Relaxed structures: TiNb

In TiNb, every Nb atom was replaced by Hf or Ta. Each began in the structure of TiNb, and the atoms and the lattice relaxed within its symmetry.

TiNb (Pmm2), unstable to distortion according to a learned potential, relaxed in PBEsol (Quantum ESPRESSO):
{"group": "Pmm2", "cell": {"a": 2.712, "b": 4.66, "c": 8.138}, "sites": [["Nb", "1a", 0, 0, 0.0029], ["Nb", "1b", 0, 0.5, 0.497], ["Nb", "1d", 0.5, 0.5, 0.833], ["Ti", "1c", 0.5, 0, 0.3329], ["Ti", "1c", 0.5, 0, 0.6636], ["Ti", "1d", 0.5, 0.5, 0.1706]]}

TiHf (Pmm2), relaxed in PBEsol (Quantum ESPRESSO):
{"group": "Pmm2", "cell": {"a": 2.987, "b": 4.708, "c": 8.152}, "sites": [["Hf", "1a", 0, 0, 0.0083], ["Hf", "1b", 0, 0.5, 0.4935], ["Hf", "1d", 0.5, 0.5, 0.8325], ["Ti", "1c", 0.5, 0, 0.3347], ["Ti", "1c", 0.5, 0, 0.661], ["Ti", "1d", 0.5, 0.5, 0.1701]]}

TiTa (Pmm2), unstable to distortion according to a learned potential, relaxed in PBEsol (Quantum ESPRESSO):
{"group": "Pmm2", "cell": {"a": 2.736, "b": 4.645, "c": 8.095}, "sites": [["Ta", "1a", 0, 0, 0.0023], ["Ta", "1b", 0, 0.5, 0.4978], ["Ta", "1d", 0.5, 0.5, 0.8335], ["Ti", "1c", 0.5, 0, 0.3329], ["Ti", "1c", 0.5, 0, 0.6613], ["Ti", "1d", 0.5, 0.5, 0.1722]]}

TiHf (Pmm2), held on the lattice of TiNb, relaxed in PBEsol (Quantum ESPRESSO):
{"group": "Pmm2", "cell": {"a": 2.712, "b": 4.66, "c": 8.139}, "sites": [["Hf", "1a", 0, 0, 0.009], ["Hf", "1b", 0, 0.5, 0.4935], ["Hf", "1d", 0.5, 0.5, 0.8325], ["Ti", "1c", 0.5, 0, 0.3335], ["Ti", "1c", 0.5, 0, 0.6606], ["Ti", "1d", 0.5, 0.5, 0.1709]]}
